Relaxed structures: TiPdGe

One point defect at a time was put into TiPdGe: Ge vacancy; Ti-on-Ge antisite; Ti-on-Pd antisite. The perfect cell has 36 atoms. Its lattice was held, and the atoms relaxed.

A neutral Ge vacancy in TiPdGe (P-6m2), 36-atom cell, relaxed in r2SCAN (VASP):
{"group": "P-6m2", "cell": {"a": 8.566, "c": 8.709}, "sites": [["Ge", "2g", 0, 0, 0.3429], ["Ge", "3j", 0.5022, 0.0043, 0], ["Ge", "6n", 0.5007, 0.0013, 0.3327], ["Pd", "1c", "1/3", "2/3", 0], ["Pd", "2h", "1/3", "2/3", 0.3316], ["Pd", "3j", 0.3109, 0.1554, 0], ["Pd", "6n", 0.3298, 0.1649, 0.3304], ["Ti", "1f", "2/3", "1/3", 0.5], ["Ti", "2i", "2/3", "1/3", 0.1645], ["Ti", "3k", 0.1687, 0.3374, 0.5], ["Ti", "6n", 0.167, 0.3341, 0.1646]]}

A neutral Ge vacancy in TiPdGe (P-6m2), 36-atom cell, relaxed in PBEsol (VASP):
{"group": "P-6m2", "cell": {"a": 8.514, "c": 8.631}, "sites": [["Ge", "2g", 0, 0, 0.3389], ["Ge", "3j", 0.5023, 0.0046, 0], ["Ge", "6n", 0.5006, 0.0012, 0.3324], ["Pd", "1c", "1/3", "2/3", 0], ["Pd", "2h", "1/3", "2/3", 0.3318], ["Pd", "3j", 0.3109, 0.1554, 0], ["Pd", "6n", 0.3301, 0.1651, 0.3314], ["Ti", "1f", "2/3", "1/3", 0.5], ["Ti", "2i", "2/3", "1/3", 0.1644], ["Ti", "3k", 0.1683, 0.3366, 0.5], ["Ti", "6n", 0.1669, 0.3338, 0.1635]]}

A neutral Ti-on-Ge antisite in TiPdGe (P-6m2), 36-atom cell, relaxed in r2SCAN (VASP):
{"group": "P-6m2", "cell": {"a": 8.566, "c": 8.709}, "sites": [["Ge", "2g", 0, 0, 0.3105], ["Ge", "3j", 0.5016, 0.0032, 0], ["Ge", "6n", 0.5009, 0.0018, 0.3347], ["Pd", "1c", "1/3", "2/3", 0], ["Pd", "2h", "1/3", "2/3", 0.338], ["Pd", "3j", 0.3324, 0.1662, 0], ["Pd", "6n", 0.3307, 0.1653, 0.332], ["Ti", "1a", 0, 0, 0], ["Ti", "1f", "2/3", "1/3", 0.5], ["Ti", "2i", "2/3", "1/3", 0.1663], ["Ti", "3k", 0.1653, 0.3306, 0.5], ["Ti", "6n", 0.1721, 0.3442, 0.1704]]}

A neutral Ti-on-Ge antisite in TiPdGe (P-6m2), 36-atom cell, relaxed in PBEsol (VASP):
{"group": "P-6m2", "cell": {"a": 8.514, "c": 8.631}, "sites": [["Ge", "2g", 0, 0, 0.3152], ["Ge", "3j", 0.5015, 0.003, 0], ["Ge", "6n", 0.5009, 0.0019, 0.3343], ["Pd", "1c", "1/3", "2/3", 0], ["Pd", "2h", "1/3", "2/3", 0.3372], ["Pd", "3j", 0.3324, 0.1662, 0], ["Pd", "6n", 0.3305, 0.1653, 0.3324], ["Ti", "1a", 0, 0, 0], ["Ti", "1f", "2/3", "1/3", 0.5], ["Ti", "2i", "2/3", "1/3", 0.1655], ["Ti", "3k", 0.1662, 0.3323, 0.5], ["Ti", "6n", 0.1716, 0.3432, 0.1694]]}

A neutral Ti-on-Pd antisite in TiPdGe (P-6m2), 36-atom cell, relaxed in r2SCAN (VASP):
{"group": "P-6m2", "cell": {"a": 8.566, "c": 8.709}, "sites": [["Ge", "1e", "2/3", "1/3", 0], ["Ge", "2i", "2/3", "1/3", 0.3346], ["Ge", "3j", 0.1686, 0.3372, 0], ["Ge", "6n", 0.1659, 0.3318, 0.3344], ["Pd", "2g", 0, 0, 0.3274], ["Pd", "3j", 0.5007, 0.0014, 0], ["Pd", "6n", 0.0016, 0.5008, 0.3345], ["Ti", "1a", 0, 0, 0], ["Ti", "1d", "1/3", "2/3", 0.5], ["Ti", "2h", "1/3", "2/3", 0.1659], ["Ti", "3k", 0.3307, 0.1653, 0.5], ["Ti", "6n", 0.3391, 0.1696, 0.163]]}

A neutral Ti-on-Pd antisite in TiPdGe (P-6m2), 36-atom cell, relaxed in PBEsol (VASP):
{"group": "P-6m2", "cell": {"a": 8.514, "c": 8.631}, "sites": [["Ge", "1e", "2/3", "1/3", 0], ["Ge", "2i", "2/3", "1/3", 0.3341], ["Ge", "3j", 0.1685, 0.3369, 0], ["Ge", "6n", 0.1659, 0.3318, 0.3348], ["Pd", "2g", 0, 0, 0.33], ["Pd", "3j", 0.5006, 0.0012, 0], ["Pd", "6n", 0.0013, 0.5007, 0.3342], ["Ti", "1a", 0, 0, 0], ["Ti", "1d", "1/3", "2/3", 0.5], ["Ti", "2h", "1/3", "2/3", 0.1658], ["Ti", "3k", 0.3314, 0.1657, 0.5], ["Ti", "6n", 0.338, 0.169, 0.1627]]}
